Tetragonal Cu2CdGeTe4 from first principles

The starting structure is that of CuInS2 (I-42d), with S replaced by Te and In replaced by equal parts of Cd and Ge in one ordered arrangement.

Method
We optimised the atoms and lattice with plane-wave PBE, keeping the symmetry. We then ran the hybrid PBEsol0 on the result. For comparison we relaxed it with the machine-learned potential PET-OMAD-S.

Computing times, on virtual CPUs of a shared Intel Xeon (Granite Rapids) server
Method | k-points | One run
PBE | 5×5×5 | 2.4 min on 1 CPU
r2SCAN | 5×5×5 | 92 s on 1 CPU
PBEsol0 | 3×3×3 | 6.6 min on 1 CPU
PET-OMAD-S | n/a | under 1 s on 1 CPU
One run is the wall time to compute the 8-atom cell from scratch, at fixed geometry with those k-points, plus any analysis of its bands, orbitals and charges, which differs between methods.

Spin-orbit coupling is left out of the properties listed below, though the crystal holds Te.

Structure
The crystal is tetragonal (I-4). Its primitive cell in fractional coordinates:
a, b, c = 7.589, 7.589, 7.589 Å; α, β, γ = 131.91°, 131.91°, 70.37°
Cu 0.75 0.25 0.5
Cu 0 0 0
Ge 0.25 0.75 0.5
Cd 0.5 0.5 0
Te 0.8914 0.9022 0.5361
Te 0.0978 0.6339 0.9892
Te 0.3661 0.3553 0.4639
Te 0.6447 0.1086 0.0108

Cd has 4 Te at 2.84 Å; Cu has 4 Te at 2.58 to 2.62 Å; Ge has 4 Te at 2.70 Å.

Properties
Property | PBE | PBEsol0 | PET-OMAD-S
Band gap (eV) | 0.00 | 0.95 | n/a
Formation energy (eV/atom) | −0.169 | n/a | −0.109
Volume per atom (Å³) | 29.65 | n/a | 28.19
Bulk modulus (GPa) | n/a | n/a | 51

It has no band gap in PBE.

Experiment
A sample of this composition has been made, with a cell that fits I-42m (quoted by Sarmadian et al., 2016).

Stability
At 0 K, PET-OMAD-S finds no imaginary vibration in a supercell of 64 atoms.